Relaxed structures: Pt3NiAl4

In Pt3NiAl4, one Pt atom in 12 (14-fold site) was replaced by Cu or Ag. All runs used one cell of 32 atoms, in which the atoms and the lattice relaxed.

Pt3NiAl4 (P4/mmm), relaxed in r2SCAN:
{"group": "P4/mmm", "cell": {"a": 5.914, "c": 3.151}, "sites": [["Al", "4j", 0.2401, 0.2401, 0], ["Ni", "1b", 0, 0, 0.5], ["Pt", "1d", 0.5, 0.5, 0.5], ["Pt", "2e", 0, 0.5, 0.5]]}

Pt3NiAl4 (P4/mmm), relaxed in PBEsol:
{"group": "P4/mmm", "cell": {"a": 5.892, "c": 3.158}, "sites": [["Al", "4j", 0.2403, 0.2403, 0], ["Ni", "1b", 0, 0, 0.5], ["Pt", "1d", 0.5, 0.5, 0.5], ["Pt", "2e", 0, 0.5, 0.5]]}

Pt3NiAl4 (P4/mmm), relaxed in r2SCAN+rVV10:
{"group": "P4/mmm", "cell": {"a": 5.895, "c": 3.148}, "sites": [["Al", "4j", 0.2401, 0.2401, 0], ["Ni", "1b", 0, 0, 0.5], ["Pt", "1d", 0.5, 0.5, 0.5], ["Pt", "2e", 0, 0.5, 0.5]]}

Pt3NiAl4 (P4/mmm), relaxed in HSE06:
{"group": "P4/mmm", "cell": {"a": 5.917, "c": 3.144}, "sites": [["Al", "4j", 0.2396, 0.2396, 0], ["Ni", "1b", 0, 0, 0.5], ["Pt", "1d", 0.5, 0.5, 0.5], ["Pt", "2e", 0, 0.5, 0.5]]}

Cu substituting for Pt (14-fold site) in Pt3NiAl4 (P4/mmm), 1 in 12, relaxed in r2SCAN:
{"group": "I4/mmm", "cell": {"a": 8.323, "c": 12.661}, "sites": [["Al", "16n", 0, 0.2583, 0.1266], ["Al", "16n", 0, 0.2596, 0.378], ["Cu", "2b", 0, 0, 0.5], ["Ni", "4c", 0, 0.5, 0], ["Ni", "4d", 0, 0.5, 0.25], ["Pt", "2a", 0, 0, 0], ["Pt", "4e", 0, 0, 0.265], ["Pt", "8f", 0.25, 0.25, 0.25], ["Pt", "8h", 0.2475, 0.2475, 0]]}

Cu substituting for Pt (14-fold site) in Pt3NiAl4 (P4/mmm), 1 in 12, relaxed in PBEsol:
{"group": "I4/mmm", "cell": {"a": 8.309, "c": 12.647}, "sites": [["Al", "16n", 0, 0.2583, 0.1266], ["Al", "16n", 0, 0.2593, 0.378], ["Cu", "2b", 0, 0, 0.5], ["Ni", "4c", 0, 0.5, 0], ["Ni", "4d", 0, 0.5, 0.25], ["Pt", "2a", 0, 0, 0], ["Pt", "4e", 0, 0, 0.264], ["Pt", "8f", 0.25, 0.25, 0.25], ["Pt", "8h", 0.2473, 0.2473, 0]]}

Cu substituting for Pt (14-fold site) in Pt3NiAl4 (P4/mmm), 1 in 12, relaxed in r2SCAN+rVV10:
{"group": "I4/mmm", "cell": {"a": 8.299, "c": 12.641}, "sites": [["Al", "16n", 0, 0.2584, 0.1266], ["Al", "16n", 0, 0.2595, 0.378], ["Cu", "2b", 0, 0, 0.5], ["Ni", "4c", 0, 0.5, 0], ["Ni", "4d", 0, 0.5, 0.25], ["Pt", "2a", 0, 0, 0], ["Pt", "4e", 0, 0, 0.2641], ["Pt", "8f", 0.25, 0.25, 0.25], ["Pt", "8h", 0.2475, 0.2475, 0]]}

Cu substituting for Pt (14-fold site) in Pt3NiAl4 (P4/mmm), 1 in 12, relaxed in HSE06:
{"group": "I4/mmm", "cell": {"a": 8.364, "c": 12.543}, "sites": [["Al", "16n", 0, 0.2591, 0.127], ["Al", "16n", 0, 0.2608, 0.3782], ["Cu", "2b", 0, 0, 0.5], ["Ni", "4c", 0, 0.5, 0], ["Ni", "4d", 0, 0.5, 0.25], ["Pt", "2a", 0, 0, 0], ["Pt", "4e", 0, 0, 0.2679], ["Pt", "8f", 0.25, 0.25, 0.25], ["Pt", "8h", 0.245, 0.245, 0]]}

Ag substituting for Pt (14-fold site) in Pt3NiAl4 (P4/mmm), 1 in 12, relaxed in r2SCAN:
{"group": "I4/mmm", "cell": {"a": 8.406, "c": 12.545}, "sites": [["Ag", "2b", 0, 0, 0.5], ["Al", "16n", 0, 0.2577, 0.1259], ["Al", "16n", 0, 0.2655, 0.3745], ["Ni", "4c", 0, 0.5, 0], ["Ni", "4d", 0, 0.5, 0.25], ["Pt", "2a", 0, 0, 0], ["Pt", "4e", 0, 0, 0.2606], ["Pt", "8f", 0.25, 0.25, 0.25], ["Pt", "8h", 0.2474, 0.2474, 0]]}

Ag substituting for Pt (14-fold site) in Pt3NiAl4 (P4/mmm), 1 in 12, relaxed in PBEsol:
{"group": "I4/mmm", "cell": {"a": 8.38, "c": 12.557}, "sites": [["Ag", "2b", 0, 0, 0.5], ["Al", "16n", 0, 0.2575, 0.1261], ["Al", "16n", 0, 0.2651, 0.3748], ["Ni", "4c", 0, 0.5, 0], ["Ni", "4d", 0, 0.5, 0.25], ["Pt", "2a", 0, 0, 0], ["Pt", "4e", 0, 0, 0.2606], ["Pt", "8f", 0.25, 0.25, 0.25], ["Pt", "8h", 0.247, 0.247, 0]]}

Ag substituting for Pt (14-fold site) in Pt3NiAl4 (P4/mmm), 1 in 12, relaxed in r2SCAN+rVV10:
{"group": "I4/mmm", "cell": {"a": 8.383, "c": 12.521}, "sites": [["Ag", "2b", 0, 0, 0.5], ["Al", "16n", 0, 0.2578, 0.126], ["Al", "16n", 0, 0.2653, 0.3746], ["Ni", "4c", 0, 0.5, 0], ["Ni", "4d", 0, 0.5, 0.25], ["Pt", "2a", 0, 0, 0], ["Pt", "4e", 0, 0, 0.2602], ["Pt", "8f", 0.25, 0.25, 0.25], ["Pt", "8h", 0.2474, 0.2474, 0]]}

Ag substituting for Pt (14-fold site) in Pt3NiAl4 (P4/mmm), 1 in 12, relaxed in HSE06:
{"group": "I4/mmm", "cell": {"a": 8.419, "c": 12.503}, "sites": [["Ag", "2b", 0, 0, 0.5], ["Al", "16n", 0, 0.2581, 0.1264], ["Al", "16n", 0, 0.2662, 0.3748], ["Ni", "4c", 0, 0.5, 0], ["Ni", "4d", 0, 0.5, 0.25], ["Pt", "2a", 0, 0, 0], ["Pt", "4e", 0, 0, 0.2629], ["Pt", "8f", 0.25, 0.25, 0.25], ["Pt", "8h", 0.245, 0.245, 0]]}
